Li3PS2Se2 (P-421m)

This crystal was built from Na3PS2Se2 (Fmm2; itself made from Na3PS4 by substitution) by replacing Na by Li, then rearranging the S and Se atoms into a pattern of space group Cmm2.

The geometry is from PBE (VASP, 520 eV cutoff) under symmetry constraints. Single-point runs followed with the hybrid PBE0@PBE (GPAW). Values from the machine-learned potential PET-OMAD-S and LDA (GPAW) follow a separate relaxation.

Computing times, on virtual CPUs of a shared Intel Xeon (Granite Rapids) server
Method | k-points | One run
PBE (VASP) | 4×4×3 | not given
LDA (GPAW) | 4×4×3 | 86 s on 2 CPUs
r2SCAN+SOC (our DFT code) | 4×4×3 | not given
PBE0@PBE (GPAW) | 2×2×2 | 65 s on 2 CPUs
PET-OMAD-S | n/a | under 1 s on 1 CPU
One run is the wall time to compute the 16-atom cell from scratch, at fixed geometry with those k-points, plus any analysis of its bands, orbitals and charges, which differs between methods.

An atom moved by 1.8 Å as the cell relaxed, so its bonds may not be those that it was built with. The formation energy's elemental references include orthorhombic P and the S8 molecule.

Tetragonal, P-421m (No. 113), with a = 6.166 Å, c = 9.088 Å
Li 2c (1/2, 0, 0.141), 2a (0, 0, 0), 2b (0, 0, 1/2)
P 2c (0, 1/2, 0.230)
S 4e (0.191, 0.691, 0.093)
Se 4e (0.218, 0.282, 0.356)

P has 2 S at 2.07 and 2 Se at 2.23 Å.

Band gap (eV): PBE gives 2.00, PBE0@PBE gives 3.73, LDA gives 1.79
Formation energy (eV/atom): PBE gives −0.852, PET-OMAD-S gives −0.850, LDA gives −0.890
Volume per atom (Å³): PBE gives 21.60, PET-OMAD-S gives 20.63, LDA gives 19.81
Bulk modulus (GPa): PET-OMAD-S gives 26
Harmonic-mean electron mass (m_e): PBE gives 0.707
Shear modulus (GPa): PET-OMAD-S gives 12

In PBE the gap is indirect; the valence edge is mainly Se p; the conduction edge is mainly Se p and P s.

At 0 K, PBE in our DFT code finds no imaginary vibration at the zone centre.